Relaxed structures: In2Al4As3Sb3

The amount of Ga in In2Al4As3Sb3 was varied, by putting it in place of one Al atom (site 1 of 4) in cells of 72, 48 and 24 atoms. In each cell the atoms and the lattice relaxed.

In2Al4As3Sb3 (Cm), relaxed in HSE06:
{"group": "Cm", "cell": {"a": 22.256, "b": 4.283, "c": 7.417, "beta": 109.47}, "sites": [["Al", "2a", 0.1656, 0.5, 0.3506], ["Al", "2a", 0.1728, 0, 0.8239], ["Al", "2a", 0.3252, 0.5, 0.1456], ["Al", "2a", 0.3354, 0, 0.6786], ["As", "2a", 0.1312, 0.5, 0.6382], ["As", "2a", 0.2915, 0, 0.951], ["As", "2a", 0.4525, 0, 0.7866], ["In", "2a", 0.0035, 0.5, 0.5166], ["In", "2a", 0.4983, 0.5, 0.986], ["Sb", "2a", 0.131, 0, 0.1264], ["Sb", "2a", 0.2916, 0.5, 0.462], ["Sb", "2a", 0.4513, 0.5, 0.2845]]}

In2Al4As3Sb3 (Cm), relaxed in PBEsol:
{"group": "Cm", "cell": {"a": 22.183, "b": 4.275, "c": 7.397, "beta": 109.44}, "sites": [["Al", "2a", 0.1644, 0.5, 0.0075], ["Al", "2a", 0.1752, 0, 0.4951], ["Al", "2a", 0.3273, 0.5, 0.4777], ["Al", "2a", 0.3347, 0, 0.0205], ["As", "2a", 0.0473, 0.5, 0.8818], ["As", "2a", 0.2084, 0.5, 0.3674], ["As", "2a", 0.369, 0, 0.3768], ["In", "2a", 0.0013, 0, 0.989], ["In", "2a", 0.4965, 0, 0.5099], ["Sb", "2a", 0.0488, 0, 0.3819], ["Sb", "2a", 0.2084, 0, 0.8788], ["Sb", "2a", 0.3687, 0.5, 0.8637]]}

In2Al4As3Sb3 (Cm), relaxed in r2SCAN:
{"group": "Cm", "cell": {"a": 22.271, "b": 4.285, "c": 7.42, "beta": 109.46}, "sites": [["Al", "2a", 0.1645, 0.5, 0.0079], ["Al", "2a", 0.1749, 0, 0.4948], ["Al", "2a", 0.3272, 0.5, 0.4781], ["Al", "2a", 0.3345, 0, 0.0199], ["As", "2a", 0.0477, 0.5, 0.882], ["As", "2a", 0.2085, 0.5, 0.3677], ["As", "2a", 0.3686, 0, 0.3758], ["In", "2a", 0.0016, 0, 0.989], ["In", "2a", 0.4964, 0, 0.5099], ["Sb", "2a", 0.0487, 0, 0.3819], ["Sb", "2a", 0.2084, 0, 0.8786], ["Sb", "2a", 0.3689, 0.5, 0.8643]]}

In2Al4As3Sb3 (Cm), relaxed in r2SCAN+D3(BJ)-ATM+SOC:
{"group": "Cm", "cell": {"a": 22.18, "b": 4.267, "c": 7.389, "beta": 109.45}, "sites": [["Al", "2a", 0.1646, 0.5, 0.008], ["Al", "2a", 0.175, 0, 0.4949], ["Al", "2a", 0.3272, 0.5, 0.478], ["Al", "2a", 0.3345, 0, 0.02], ["As", "2a", 0.0477, 0.5, 0.882], ["As", "2a", 0.2085, 0.5, 0.3677], ["As", "2a", 0.3686, 0, 0.376], ["In", "2a", 0.0016, 0, 0.989], ["In", "2a", 0.4963, 0, 0.5097], ["Sb", "2a", 0.0488, 0, 0.382], ["Sb", "2a", 0.2084, 0, 0.8786], ["Sb", "2a", 0.3689, 0.5, 0.864]]}

In2Al4As3Sb3 (Cm), relaxed in HISS:
{"group": "Cm", "cell": {"a": 22.14, "b": 4.264, "c": 7.384, "beta": 109.46}, "sites": [["Al", "2a", 0.1655, 0.5, 0.3503], ["Al", "2a", 0.1726, 0, 0.8238], ["Al", "2a", 0.3253, 0.5, 0.1458], ["Al", "2a", 0.3356, 0, 0.6788], ["As", "2a", 0.131, 0.5, 0.6378], ["As", "2a", 0.2916, 0, 0.9511], ["As", "2a", 0.4528, 0, 0.7868], ["In", "2a", 0.0035, 0.5, 0.5164], ["In", "2a", 0.4981, 0.5, 0.9857], ["Sb", "2a", 0.1307, 0, 0.1262], ["Sb", "2a", 0.2917, 0.5, 0.4621], ["Sb", "2a", 0.4517, 0.5, 0.2851]]}

Ga substituting for Al (site 1 of 4) in In2Al4As3Sb3 (Cm), 4.17% Ga, relaxed in HSE06:
72
Lattice="-11.1362 6.4259 0.0033 11.1317 6.418 -0.0035 4.9528 -0.0016 -13.9823" pbc="T T T"
Al 8.595 2.137 -13.927
Ga 8.612 6.419 -13.945
Al 8.592 10.701 -13.927
Al 1.217 2.139 -13.847
Al 1.213 6.421 -13.848
Al 1.214 10.703 -13.847
As 1.1 2.14 -11.355
As -2.453 4.282 -11.406
As 1.098 6.422 -11.356
As 8.683 6.42 -11.414
As -2.455 8.564 -11.406
As 1.097 10.704 -11.355
Sb 5.09 4.28 -11.311
Sb -6.045 6.425 -11.307
Sb 5.089 8.561 -11.311
Al -0.08 4.281 -10.637
Al 11.052 6.418 -10.641
Al -0.082 8.562 -10.637
Al 7.618 4.281 -10.524
Al -3.518 6.423 -10.518
Al 7.616 8.557 -10.524
In 3.613 2.139 -10.42
In 3.611 6.42 -10.422
In 3.61 10.701 -10.42
Sb -0.104 4.282 -7.938
Sb 11.029 6.418 -7.942
Sb -0.105 8.563 -7.938
As 3.825 2.14 -7.818
Sb 7.414 4.279 -7.842
Sb -3.72 6.424 -7.837
As 3.824 6.421 -7.819
Sb 7.413 8.561 -7.842
As 3.822 10.702 -7.818
In 2.54 4.281 -7.062
In -8.596 6.425 -7.06
In 2.538 8.561 -7.063
Al -1.262 2.141 -6.857
Al 6.121 2.138 -6.938
Al -1.263 6.422 -6.858
Al 6.12 6.42 -6.938
Al -1.265 10.703 -6.857
Al 6.118 10.701 -6.938
As -1.377 2.142 -4.364
As -4.929 4.284 -4.415
As -1.379 6.423 -4.365
As 6.204 6.42 -4.419
As -4.931 8.565 -4.415
As -1.38 10.704 -4.364
Sb 2.613 4.282 -4.32
Sb -8.522 6.425 -4.317
Sb 2.611 8.56 -4.32
Al -2.557 4.282 -3.646
Al 8.576 6.418 -3.65
Al -2.559 8.563 -3.646
Al 5.139 4.28 -3.532
Al -5.995 6.424 -3.528
Al 5.138 8.56 -3.532
In 1.136 2.14 -3.431
In 1.133 6.421 -3.426
In 1.133 10.702 -3.431
Sb 8.553 6.419 -0.951
Sb -2.58 4.283 -0.948
Sb -2.582 8.564 -0.948
As 1.347 2.14 -0.828
Sb 4.941 4.276 -0.849
Sb -6.197 6.425 -0.847
As 1.345 6.422 -0.825
Sb 4.939 8.565 -0.849
As 1.344 10.704 -0.828
In 0.064 4.281 -0.071
In -11.072 6.426 -0.067
In 0.062 8.563 -0.071

Ga substituting for Al (site 1 of 4) in In2Al4As3Sb3 (Cm), 4.17% Ga, relaxed in PBEsol:
72
Lattice="-11.1221 6.4092 0.0226 11.1186 6.4033 -0.0235 4.9714 -0.0004 -13.947" pbc="T T T"
Al 8.601 2.134 -13.903
Ga 8.621 6.405 -13.924
Al 8.599 10.675 -13.904
Al 1.244 2.134 -13.799
Al 1.242 6.407 -13.801
Al 1.242 10.679 -13.8
As -2.427 4.273 -11.371
As 8.696 6.405 -11.409
As -2.428 8.543 -11.371
As 1.126 2.136 -11.315
Sb 5.104 4.27 -11.282
Sb -6.017 6.409 -11.258
As 1.124 6.407 -11.316
Sb 5.103 8.542 -11.282
As 1.124 10.678 -11.315
Al -0.056 4.271 -10.61
Al 11.062 6.404 -10.637
Al -0.057 8.542 -10.611
Al 7.635 4.273 -10.509
Al -3.489 6.408 -10.48
Al 7.634 8.536 -10.509
In 3.628 2.135 -10.389
In 3.627 6.405 -10.392
In 3.626 10.676 -10.39
Sb -0.093 4.271 -7.916
Sb 11.024 6.404 -7.942
Sb -0.094 8.543 -7.916
As 3.826 2.135 -7.796
Sb 7.418 4.271 -7.83
Sb -3.703 6.408 -7.802
As 3.825 6.406 -7.798
Sb 7.417 8.539 -7.83
As 3.823 10.677 -7.796
In 2.543 4.271 -7.048
In -8.58 6.409 -7.027
In 2.542 8.541 -7.048
Al 6.119 2.135 -6.932
Al 6.118 6.405 -6.932
Al 6.117 10.675 -6.932
Al -1.243 2.136 -6.828
Al -1.243 6.407 -6.827
Al -1.246 10.678 -6.829
As -4.913 4.272 -4.397
As 6.207 6.405 -4.422
As -4.914 8.545 -4.398
As -1.361 2.136 -4.343
Sb 2.618 4.273 -4.308
Sb -8.504 6.409 -4.287
As -1.361 6.407 -4.342
Sb 2.616 8.539 -4.308
As -1.363 10.678 -4.343
Al 8.578 6.404 -3.66
Al -2.542 4.272 -3.637
Al -2.543 8.542 -3.637
Al 5.146 4.271 -3.529
Al -5.975 6.408 -3.509
Al 5.145 8.538 -3.529
In 1.142 2.136 -3.419
In 1.141 6.406 -3.409
In 1.14 10.675 -3.42
Sb 8.541 6.404 -0.966
Sb -2.579 4.272 -0.943
Sb -2.58 8.542 -0.943
As 1.339 2.135 -0.825
Sb 4.931 4.271 -0.849
Sb -6.189 6.408 -0.831
As 1.344 6.406 -0.816
Sb 4.93 8.54 -0.849
As 1.336 10.678 -0.825
In 0.059 4.271 -0.074
In -11.064 6.409 -0.051
In 0.058 8.542 -0.074

Ga substituting for Al (site 1 of 4) in In2Al4As3Sb3 (Cm), 4.17% Ga, relaxed in r2SCAN:
72
Lattice="-11.1358 6.4286 -0.0027 11.1361 6.429 0.004 4.9451 -0.0013 -13.9925" pbc="T T T"
Ga 8.612 6.428 -13.952
Al 1.215 2.14 -13.851
Al 8.589 2.141 -13.932
Al 1.213 6.427 -13.853
Al 8.59 10.714 -13.932
Al 1.215 10.715 -13.85
As 1.091 2.142 -11.359
As -2.462 4.285 -11.42
As 1.09 6.428 -11.36
As 8.677 6.428 -11.426
As -2.462 8.571 -11.42
As 1.091 10.714 -11.358
Sb 5.085 4.285 -11.318
Sb -6.052 6.428 -11.321
Sb 5.085 8.571 -11.318
Al -0.089 4.285 -10.65
Al 11.046 6.428 -10.649
Al -0.089 8.571 -10.649
Al 7.618 4.288 -10.532
Al -3.52 6.428 -10.53
Al 7.618 8.568 -10.532
In 3.602 2.142 -10.425
In 3.601 6.428 -10.427
In 3.602 10.713 -10.425
Sb -0.108 4.285 -7.95
Sb 11.026 6.428 -7.948
Sb -0.108 8.571 -7.95
As 3.825 2.142 -7.821
Sb 7.418 4.286 -7.846
Sb -3.719 6.428 -7.846
As 3.825 6.428 -7.823
Sb 7.418 8.57 -7.846
As 3.825 10.714 -7.821
In 2.536 4.286 -7.069
In -8.601 6.428 -7.074
In 2.537 8.571 -7.069
Al -1.261 2.142 -6.857
Al 6.121 2.143 -6.939
Al -1.26 6.428 -6.856
Al 6.121 6.428 -6.94
Al -1.26 10.714 -6.857
Al 6.121 10.713 -6.938
As -1.383 2.143 -4.364
As -4.935 4.285 -4.425
As -1.382 6.428 -4.364
As 6.202 6.429 -4.422
As -4.935 8.572 -4.424
As -1.383 10.714 -4.363
Sb 2.611 4.287 -4.322
Sb -8.525 6.428 -4.327
Sb 2.611 8.57 -4.322
Al -2.561 4.286 -3.654
Al 8.575 6.429 -3.651
Al -2.561 8.571 -3.653
Al 5.143 4.287 -3.532
Al -5.993 6.428 -3.536
Al 5.143 8.57 -3.532
In 1.129 2.143 -3.432
In 1.129 6.429 -3.425
In 1.129 10.714 -3.431
Sb -2.581 4.286 -0.954
Sb 8.555 6.429 -0.951
Sb -2.581 8.572 -0.954
Sb -6.191 6.429 -0.851
As 1.351 2.142 -0.827
Sb 4.946 4.283 -0.845
As 1.355 6.429 -0.821
Sb 4.946 8.574 -0.845
As 1.351 10.715 -0.826
In 0.066 4.286 -0.072
In -11.073 6.429 -0.075
In 0.066 8.572 -0.072

Ga substituting for Al (site 1 of 4) in In2Al4As3Sb3 (Cm), 4.17% Ga, relaxed in HISS:
72
Lattice="-11.0728 6.3862 0.0074 11.0773 6.3941 -0.0022 4.9284 -0.004 -13.9125" pbc="T T T"
Al 8.55 2.128 -13.859
Ga 8.571 6.388 -13.877
Al 8.553 10.648 -13.856
Al 1.214 2.124 -13.773
Al 1.215 6.385 -13.774
Al 1.218 10.647 -13.77
As 8.638 6.389 -11.367
As 1.102 2.125 -11.292
As -2.44 4.255 -11.348
Sb 5.06 4.256 -11.258
Sb -6.015 6.383 -11.251
As 1.103 6.386 -11.29
As -2.438 8.515 -11.346
Sb 5.061 8.517 -11.256
As 1.105 10.646 -11.288
Al -0.077 4.256 -10.579
Al 10.996 6.39 -10.587
Al -0.076 8.516 -10.577
Al 7.579 4.262 -10.474
Al -3.497 6.385 -10.461
Al 7.581 8.516 -10.472
In 3.598 2.127 -10.369
In 3.599 6.387 -10.369
In 3.601 10.647 -10.366
Sb -0.089 4.257 -7.89
Sb 10.984 6.391 -7.897
Sb -0.087 8.517 -7.888
As 3.803 2.128 -7.781
Sb 7.379 4.261 -7.802
Sb -3.696 6.385 -7.792
As 3.805 6.388 -7.78
Sb 7.381 8.518 -7.8
As 3.806 10.648 -7.777
In 2.535 4.259 -7.028
In -8.542 6.384 -7.025
In 2.536 8.518 -7.027
Al 6.089 2.131 -6.905
Al 6.091 6.39 -6.904
Al 6.092 10.648 -6.901
Al -1.251 2.126 -6.82
Al -1.249 6.387 -6.816
Al -1.248 10.648 -6.817
As -4.904 4.255 -4.391
As 6.172 6.391 -4.397
As -4.903 8.518 -4.389
As -1.363 2.128 -4.336
Sb 2.595 4.26 -4.301
Sb -8.48 6.385 -4.298
As -1.36 6.388 -4.332
Sb 2.597 8.518 -4.299
As -1.36 10.648 -4.333
Al -2.541 4.258 -3.622
Al 8.534 6.392 -3.627
Al -2.54 8.518 -3.62
Al 5.112 4.263 -3.511
Al -5.961 6.387 -3.507
Al 5.114 8.518 -3.509
In 1.133 2.13 -3.415
In 1.136 6.389 -3.406
In 1.136 10.649 -3.411
Sb -2.554 4.259 -0.934
Sb 8.523 6.393 -0.938
Sb -2.552 8.519 -0.932
As 1.338 2.13 -0.826
Sb 4.913 4.263 -0.837
Sb -6.159 6.387 -0.838
As 1.346 6.39 -0.817
Sb 4.915 8.52 -0.836
As 1.341 10.651 -0.822
In 0.073 4.261 -0.072
In -11.004 6.386 -0.065
In 0.074 8.52 -0.07

Ga substituting for Al (site 1 of 4) in In2Al4As3Sb3 (Cm), 6.25% Ga, relaxed in HSE06:
48
Lattice="-11.1487 -2.1418 0.0148 2.4854 -8.5597 -6.989 -2.488 -8.5611 6.9897" pbc="T T T"
As -4.929 -12.844 -4.405
As -1.378 -10.701 -4.354
As -4.925 -8.562 -4.42
As -1.378 -6.42 -4.354
Sb -8.528 -10.702 -4.302
Al -2.554 -12.841 -3.644
Al -2.555 -8.561 -3.647
Al -5.994 -10.699 -3.525
Al -5.993 -6.424 -3.525
In 1.134 -10.7 -3.429
In 1.134 -6.419 -3.429
Sb -2.587 -12.843 -0.946
Sb -2.588 -8.561 -0.949
Sb -2.588 -4.28 -0.946
As -9.793 -17.121 -0.807
Sb -6.202 -14.982 -0.83
As -9.798 -12.84 -0.812
Sb -6.2 -10.704 -0.837
As -9.796 -8.561 -0.813
Sb -6.2 -6.422 -0.838
As -9.796 -4.282 -0.813
In -11.086 -14.982 -0.062
In -11.088 -10.7 -0.063
In -11.087 -6.421 -0.063
Ga -7.486 -17.122 0.047
Al -3.738 -14.984 0.146
Al -7.506 -12.842 0.069
Al -3.739 -10.701 0.142
Al -7.501 -8.562 0.065
Al -3.739 -6.421 0.143
Al -7.505 -4.282 0.068
Al -3.736 -2.138 0.146
As -7.416 -12.841 2.584
As -3.866 -10.701 2.633
As -7.414 -8.562 2.58
As -3.864 -6.421 2.633
Sb -11.016 -14.982 2.687
Sb -11.016 -10.701 2.686
Sb -11.015 -6.423 2.686
Al -5.041 -12.841 3.346
Al -5.04 -8.561 3.346
Al -8.484 -10.699 3.47
Al -8.484 -6.425 3.47
In -1.354 -10.7 3.56
In -1.353 -6.42 3.566
Sb -5.069 -8.561 6.044
Sb -8.688 -10.704 6.16
In -13.57 -10.701 6.928

Ga substituting for Al (site 1 of 4) in In2Al4As3Sb3 (Cm), 6.25% Ga, relaxed in PBEsol:
48
Lattice="-11.0947 -2.1364 0.0093 2.4697 -8.5375 -6.9777 -2.473 -8.537 6.9759" pbc="T T T"
As -4.91 -12.809 -4.407
As -4.906 -8.54 -4.422
Sb -8.484 -10.674 -4.302
As -1.367 -10.673 -4.345
As -1.366 -6.404 -4.345
Al -2.544 -12.807 -3.643
Al -2.545 -8.538 -3.645
Al -5.959 -10.67 -3.521
Al -5.958 -6.408 -3.521
In 1.134 -10.673 -3.421
In 1.134 -6.403 -3.421
Sb -2.582 -12.808 -0.952
Sb -2.583 -8.537 -0.953
Sb -2.583 -4.269 -0.951
As -9.752 -17.075 -0.811
Sb -6.174 -14.942 -0.838
As -9.759 -12.805 -0.817
Sb -6.172 -10.676 -0.844
As -9.756 -8.537 -0.817
Sb -6.172 -6.405 -0.844
As -9.757 -4.27 -0.817
In -11.04 -14.941 -0.067
In -11.043 -10.67 -0.068
In -11.042 -6.403 -0.066
Ga -7.452 -17.077 0.039
Al -3.721 -14.943 0.147
Al -7.472 -12.807 0.06
Al -3.722 -10.672 0.145
Al -7.467 -8.54 0.058
Al -3.722 -6.404 0.146
Al -7.47 -4.272 0.061
Al -3.718 -2.132 0.148
As -7.382 -12.807 2.569
As -3.839 -10.672 2.63
As -7.38 -8.539 2.568
As -3.838 -6.404 2.631
Sb -10.957 -14.941 2.673
Sb -10.957 -10.672 2.673
Sb -10.956 -6.407 2.674
Al -5.016 -12.806 3.334
Al -5.015 -8.538 3.335
Al -8.434 -10.671 3.462
Al -8.433 -6.407 3.462
In -1.339 -10.67 3.555
In -1.338 -6.403 3.564
Sb -5.048 -8.536 6.026
Sb -8.644 -10.675 6.14
In -13.508 -10.671 6.912

Ga substituting for Al (site 1 of 4) in In2Al4As3Sb3 (Cm), 6.25% Ga, relaxed in r2SCAN:
48
Lattice="-11.1338 -2.1417 0 2.4732 -8.5615 -7.0044 -2.4756 -8.5595 7.0011" pbc="T T T"
As -4.93 -12.844 -4.429
As -1.383 -10.702 -4.371
As -4.925 -8.563 -4.44
As -1.383 -6.421 -4.371
Sb -8.522 -10.703 -4.328
Al -2.56 -12.843 -3.655
Al -2.56 -8.562 -3.657
Al -5.99 -10.7 -3.542
Al -5.99 -6.425 -3.541
In 1.128 -10.701 -3.435
In 1.128 -6.42 -3.434
Sb -2.585 -12.843 -0.955
Sb -2.586 -8.561 -0.956
Sb -2.586 -4.28 -0.954
Sb -6.19 -10.704 -0.853
Sb -6.19 -6.422 -0.852
As -9.778 -17.121 -0.827
Sb -6.191 -14.981 -0.848
As -9.784 -12.84 -0.831
As -9.781 -8.561 -0.83
As -9.782 -4.282 -0.83
In -11.071 -14.982 -0.077
In -11.074 -10.7 -0.078
In -11.073 -6.421 -0.076
Ga -7.472 -17.123 0.035
Al -3.733 -14.984 0.14
Al -7.494 -12.842 0.056
Al -3.734 -10.701 0.138
Al -7.489 -8.562 0.054
Al -3.734 -6.421 0.14
Al -7.493 -4.283 0.058
Al -3.731 -2.138 0.143
As -7.404 -12.841 2.573
As -3.858 -10.7 2.63
As -7.402 -8.562 2.572
As -3.857 -6.421 2.631
Sb -10.998 -14.981 2.673
Sb -10.998 -10.7 2.673
Sb -10.997 -6.423 2.674
Al -5.034 -12.841 3.347
Al -5.033 -8.56 3.349
Al -8.468 -10.699 3.466
Al -8.468 -6.424 3.467
In -1.347 -10.699 3.567
In -1.347 -6.419 3.574
Sb -5.054 -8.559 6.049
Sb -8.665 -10.704 6.156
In -13.542 -10.7 6.927

Ga substituting for Al (site 1 of 4) in In2Al4As3Sb3 (Cm), 6.25% Ga, relaxed in HISS:
48
Lattice="-11.0768 -2.1296 0.0073 2.4662 -8.5188 -6.9659 -2.4667 -8.5151 6.9612" pbc="T T T"
As -4.902 -12.778 -4.398
As -4.9 -8.519 -4.411
Sb -8.48 -10.647 -4.301
As -1.367 -10.647 -4.346
As -1.367 -6.389 -4.345
Al -2.541 -12.777 -3.631
Al -2.543 -8.518 -3.634
Al -5.961 -10.645 -3.519
Al -5.961 -6.393 -3.518
In 1.13 -10.647 -3.418
In 1.131 -6.388 -3.417
Sb -2.557 -12.777 -0.942
Sb -2.559 -8.517 -0.943
Sb -2.559 -4.258 -0.94
As -9.733 -17.033 -0.82
Sb -6.163 -14.906 -0.84
As -9.74 -12.775 -0.824
Sb -6.162 -10.649 -0.845
As -9.738 -8.516 -0.823
Sb -6.162 -6.387 -0.844
As -9.739 -4.258 -0.822
In -11.005 -14.906 -0.068
In -11.009 -10.644 -0.068
In -11.009 -6.387 -0.066
Ga -7.436 -17.035 0.039
Al -3.715 -14.907 0.137
Al -7.458 -12.777 0.058
Al -3.716 -10.647 0.136
Al -7.453 -8.518 0.056
Al -3.716 -6.388 0.137
Al -7.457 -4.259 0.06
Al -3.715 -2.127 0.14
As -7.369 -12.775 2.565
As -3.833 -10.645 2.616
As -7.367 -8.518 2.563
As -3.832 -6.387 2.618
Sb -10.947 -14.904 2.661
Sb -10.947 -10.644 2.662
Sb -10.947 -6.388 2.663
Al -5.008 -12.774 3.332
Al -5.008 -8.516 3.334
Al -8.43 -10.644 3.451
In -1.336 -10.644 3.545
Al -8.429 -6.391 3.451
In -1.335 -6.387 3.552
Sb -5.021 -8.515 6.023
Sb -8.63 -10.646 6.125
In -13.47 -10.642 6.898

Ga substituting for Al (site 1 of 4) in In2Al4As3Sb3 (Cm), 12.5% Ga, relaxed in HSE06:
24
Lattice="-0.0004 -8.5612 -0.0007 2.4767 -4.2811 -6.9985 8.6494 2.1413 6.9913" pbc="T T T"
Sb 2.613 -8.565 -4.326
Sb 2.613 -4.279 -4.324
Al 5.14 -8.559 -3.539
Al 5.141 -4.282 -3.539
Sb 8.547 -10.701 -0.955
Sb 8.542 -6.42 -0.956
Sb 4.938 -8.555 -0.853
Sb 4.939 -4.286 -0.853
As 1.347 -6.421 -0.83
As 1.347 -2.141 -0.824
In 0.064 -8.561 -0.071
In 0.062 -4.282 -0.072
Ga 3.659 -2.141 0.034
Al 7.393 -8.562 0.132
Al 3.637 -6.42 0.056
Al 7.394 -4.278 0.134
As 3.726 -6.42 2.573
As 7.275 -4.28 2.625
As 3.729 -2.139 2.565
As 7.275 0.001 2.625
Al 6.096 -6.42 3.343
Al 6.095 -2.139 3.342
In 9.788 -4.281 3.558
In 9.785 0 3.566

Ga substituting for Al (site 1 of 4) in In2Al4As3Sb3 (Cm), 12.5% Ga, relaxed in PBEsol:
24
Lattice="-0.0009 -8.5419 -0.0015 2.4701 -4.272 -6.9815 8.6152 2.1377 6.9698" pbc="T T T"
Sb 2.606 -8.549 -4.316
Sb 2.608 -4.27 -4.311
Al 5.132 -8.538 -3.535
Al 5.134 -4.273 -3.533
Sb 8.509 -10.677 -0.963
Sb 8.499 -6.404 -0.965
Sb 4.918 -8.538 -0.854
Sb 4.92 -4.274 -0.853
As 1.334 -6.405 -0.827
As 1.339 -2.136 -0.815
In 0.057 -8.541 -0.071
In 0.051 -4.272 -0.075
Ga 3.643 -2.136 0.026
Al 7.369 -8.544 0.136
Al 3.619 -6.405 0.053
Al 7.37 -4.267 0.139
As 3.715 -2.133 2.544
As 3.711 -6.404 2.56
As 7.252 -4.269 2.623
As 7.252 0.002 2.622
Al 6.077 -6.405 3.326
Al 6.075 -2.133 3.323
In 9.753 -4.273 3.547
In 9.749 -0.001 3.561

Ga substituting for Al (site 1 of 4) in In2Al4As3Sb3 (Cm), 12.5% Ga, relaxed in r2SCAN:
24
Lattice="-0.0004 -8.5639 -0.0009 2.4771 -4.2826 -7.0007 8.6537 2.1421 6.9945" pbc="T T T"
Sb 2.613 -8.568 -4.327
Sb 2.614 -4.281 -4.324
Al 5.143 -8.562 -3.544
Al 5.144 -4.283 -3.543
Sb 8.551 -10.705 -0.955
Sb 8.543 -6.421 -0.957
Sb 4.94 -8.559 -0.854
Sb 4.941 -4.286 -0.853
As 1.351 -6.422 -0.828
As 1.354 -2.141 -0.82
In 0.067 -8.564 -0.072
In 0.062 -4.282 -0.075
Ga 3.662 -2.142 0.033
Al 7.397 -8.566 0.137
Al 3.636 -6.422 0.058
Al 7.398 -4.279 0.138
As 3.729 -6.422 2.573
As 7.274 -4.281 2.627
As 3.731 -2.14 2.563
As 7.274 0.001 2.627
Al 6.098 -6.422 3.343
Al 6.097 -2.14 3.34
In 9.788 -4.283 3.562
In 9.786 0 3.572

Ga substituting for Al (site 1 of 4) in In2Al4As3Sb3 (Cm), 12.5% Ga, relaxed in r2SCAN+D3(BJ)-ATM+SOC:
24
Lattice="-0.0003 -8.5278 -0.0009 2.4669 -4.2645 -6.9716 8.6189 2.133 6.9658" pbc="T T T"
Sb 2.604 -8.532 -4.308
Sb 2.605 -4.262 -4.305
Al 5.125 -8.526 -3.529
Al 5.126 -4.266 -3.528
Sb 8.515 -10.66 -0.953
Sb 8.507 -6.394 -0.955
Sb 4.921 -8.523 -0.851
Sb 4.922 -4.268 -0.85
As 1.346 -6.395 -0.825
As 1.349 -2.132 -0.816
In 0.064 -8.528 -0.072
In 0.059 -4.264 -0.075
Ga 3.648 -2.133 0.033
Al 7.368 -8.53 0.138
Al 3.622 -6.395 0.058
Al 7.368 -4.261 0.14
As 3.714 -6.394 2.562
As 7.244 -4.263 2.619
As 3.716 -2.131 2.551
As 7.244 0.001 2.618
Al 6.074 -6.395 3.329
Al 6.072 -2.131 3.326
In 9.747 -4.265 3.547
In 9.744 0 3.558

Ga substituting for Al (site 1 of 4) in In2Al4As3Sb3 (Cm), 12.5% Ga, relaxed in HISS:
24
Lattice="0.0003 -8.5164 0.0016 2.4636 -4.257 -6.9601 8.6102 2.1275 6.9563" pbc="T T T"
Sb 2.593 -8.519 -4.302
Sb 2.593 -4.255 -4.301
Al 5.112 -8.514 -3.519
Al 5.112 -4.258 -3.52
Sb 8.514 -10.647 -0.942
Sb 8.508 -6.388 -0.945
Sb 4.914 -8.514 -0.844
As 1.335 -6.387 -0.827
Sb 4.913 -4.259 -0.845
As 1.341 -2.129 -0.819
In 0.068 -8.516 -0.068
In 0.064 -4.257 -0.071
Ga 3.639 -2.129 0.035
Al 7.361 -8.519 0.138
Al 3.616 -6.387 0.057
Al 7.36 -4.257 0.137
As 3.711 -2.129 2.549
As 3.71 -6.387 2.561
As 7.248 -4.259 2.616
As 7.248 -0.001 2.616
Al 6.071 -6.388 3.329
Al 6.069 -2.13 3.325
In 9.742 -4.26 3.544
In 9.74 -0.001 3.553
